Relaxed structures: MnTe2

The crystal structure of MnTe2 was changed from R-3m to pyrite, octahedral (1T) or Fd-3m. The composition was held, and the atoms and the lattice relaxed within each structure's symmetry.

MnTe2 (R-3m), spin-polarized, relaxed in r2SCAN+rVV10 (VASP):
{"group": "R-3m", "cell": {"a": 3.889, "c": 36.722}, "sites": [["Mn", "6c", 0, 0, 0.0817], ["Te", "6c", 0, 0, 0.21], ["Te", "6c", 0, 0, 0.3735]]}

MnTe2 (R-3m), spin-polarized, relaxed in SCAN+rVV10 (VASP):
{"group": "R-3m", "cell": {"a": 3.871, "c": 36.472}, "sites": [["Mn", "6c", 0, 0, 0.0815], ["Te", "6c", 0, 0, 0.21], ["Te", "6c", 0, 0, 0.3729]]}

MnTe2 (R-3m), spin-polarized, relaxed in LDA (SIESTA):
{"group": "R-3m", "cell": {"a": 3.675, "c": 36.446}, "sites": [["Mn", "6c", 0, 0, 0.0821], ["Te", "6c", 0, 0, 0.2083], ["Te", "6c", 0, 0, 0.3732]]}

MnTe2 (Pa-3), spin-polarized, relaxed in r2SCAN+rVV10 (VASP):
{"group": "Pa-3", "cell": {"a": 6.958}, "sites": [["Mn", "4a", 0, 0, 0], ["Te", "8c", 0.1155, 0.6155, 0.8845]]}

MnTe2 (Pa-3), spin-polarized, relaxed in rev-vdW-DF2 (VASP):
{"group": "Pa-3", "cell": {"a": 6.366}, "sites": [["Mn", "4a", 0, 0, 0], ["Te", "8c", 0.1332, 0.6332, 0.8668]]}

MnTe2 (Pa-3), spin-polarized, relaxed in SCAN+rVV10 (VASP):
{"group": "Pa-3", "cell": {"a": 6.921}, "sites": [["Mn", "4a", 0, 0, 0], ["Te", "8c", 0.1162, 0.6162, 0.8838]]}

MnTe2 (P-3m1), spin-polarized, relaxed in r2SCAN+rVV10 (VASP):
{"group": "P-3m1", "cell": {"a": 3.929, "c": 5.919}, "sites": [["Mn", "1a", 0, 0, 0], ["Te", "2d", "1/3", "2/3", 0.2535]]}

MnTe2 (P-3m1), spin-polarized, relaxed in SCAN+rVV10 (VASP):
{"group": "P-3m1", "cell": {"a": 3.912, "c": 5.831}, "sites": [["Mn", "1a", 0, 0, 0], ["Te", "2d", "1/3", "2/3", 0.2573]]}

MnTe2 (P-3m1), spin-polarized, relaxed in LDA (SIESTA):
{"group": "P-3m1", "cell": {"a": 3.707, "c": 5.94}, "sites": [["Mn", "1a", 0, 0, 0], ["Te", "2d", "1/3", "2/3", 0.2577]]}

MnTe2 (Fd-3m), spin-polarized, relaxed in r2SCAN+rVV10 (VASP):
{"group": "Fd-3m", "origin": 2, "cell": {"a": 10.917}, "sites": [["Mn", "16c", 0, 0, 0], ["Te", "32e", 0.0019, 0.0019, 0.2481]]}

MnTe2 (Fd-3m), spin-polarized, relaxed in rev-vdW-DF2 (VASP):
{"group": "Fd-3m", "origin": 2, "cell": {"a": 10.709}, "sites": [["Mn", "16c", 0, 0, 0], ["Te", "32e", 0.001, 0.001, 0.249]]}

MnTe2 (Fd-3m), spin-polarized, relaxed in SCAN+rVV10 (VASP):
{"group": "Fd-3m", "origin": 2, "cell": {"a": 10.895}, "sites": [["Mn", "16c", 0, 0, 0], ["Te", "32e", 0.0022, 0.0022, 0.2478]]}

MnTe2 (Fd-3m), spin-polarized, relaxed in LDA (SIESTA):
{"group": "Fd-3m", "origin": 2, "cell": {"a": 10.481}, "sites": [["Mn", "16c", 0, 0, 0], ["Te", "32e", 0.0011, 0.0011, 0.7489]]}
